Crystal record: Ag5RhPt2 (P3m1)

This crystal was derived from Ru5RhPt2 (P3m1; itself made from Ru by substitution) by replacing Ru by Fe, then replacing Fe by Ag.

Structure relaxed by r2SCAN in the program VASP. Relaxed separately: PBEsol (VASP) and the machine-learned potential MACE-MPA-0.

Computing times, on virtual CPUs of a shared Intel Xeon server
Method | k-points | One run
r2SCAN (VASP) | 14×14×2 | not given
r2SCAN (GPAW) | 14×14×2 | 6.9 min on 8 CPUs
PBEsol (VASP) | 14×14×2 | not given
r2SCAN-L (VASP) | 14×14×2 | not given
MACE-MPA-0 | n/a | under 1 s on 1 CPU
PBEsol+DMFT (w2dynamics) | 16×16×2 | not given
One run is the wall time to compute the 8-atom cell from scratch, at fixed geometry with those k-points, plus any analysis of its bands, orbitals and charges, which differs between methods. DMFT's k-points and times are for primitive cells, which can have fewer atoms, and one run covers its bands and all the iterations of its loop.

r2SCAN tends to overstate a metal's moments. The density of states is a broadened average over interpolated bands, and can be 20% or more from the value at the Fermi level itself. The spins were started parallel, and another order may lie lower.

data_Ag5RhPt2
_symmetry_space_group_name_H-M 'P3m1'
_symmetry_Int_Tables_number 156
_cell_length_a 2.799
_cell_length_b 2.799
_cell_length_c 19.079
_cell_angle_alpha 90
_cell_angle_beta 90
_cell_angle_gamma 120
loop_
_atom_site_label
_atom_site_fract_x
_atom_site_fract_y
_atom_site_fract_z
Ag1 0.6667 0.3333 0.1838
Ag2 0.3333 0.6667 0.3118
Ag3 0.6667 0.3333 0.4396
Ag4 0.3333 0.6667 0.8121
Ag5 0.6667 0.3333 0.9394
Rh1 0.3333 0.6667 0.0616
Pt1 0.3333 0.6667 0.5638
Pt2 0.6667 0.3333 0.6879

Property | r2SCAN | PBEsol | MACE-MPA-0
Formation energy (eV/atom) | 0.061 | 0.073 | 0.069
Spin moment per atom (μB) | 0.04 | 0.02 | n/a
Volume per atom (Å³) | 16.18 | 15.68 | 16.78
Bulk modulus (GPa) | n/a | n/a | 124
Density of states at E_F (states/eV per atom) | 0.60 | 0.72 | n/a

It has no band gap in r2SCAN, and the states at the Fermi level are mainly Pt d and Rh d. Dynamical mean-field theory (PBEsol+DMFT in w2dynamics; U = 4.5 eV and J = 0.67 eV on Rh d) describes the paramagnet at 600 K. Such results depend on U and J. The paramagnet is a Fermi liquid. It has a mass enhancement of 1.3 and no large unscreened d moment.

At 0 K, MACE-MPA-0 finds no imaginary vibration in a supercell of 32 atoms. In r2SCAN it is unstable against its elements.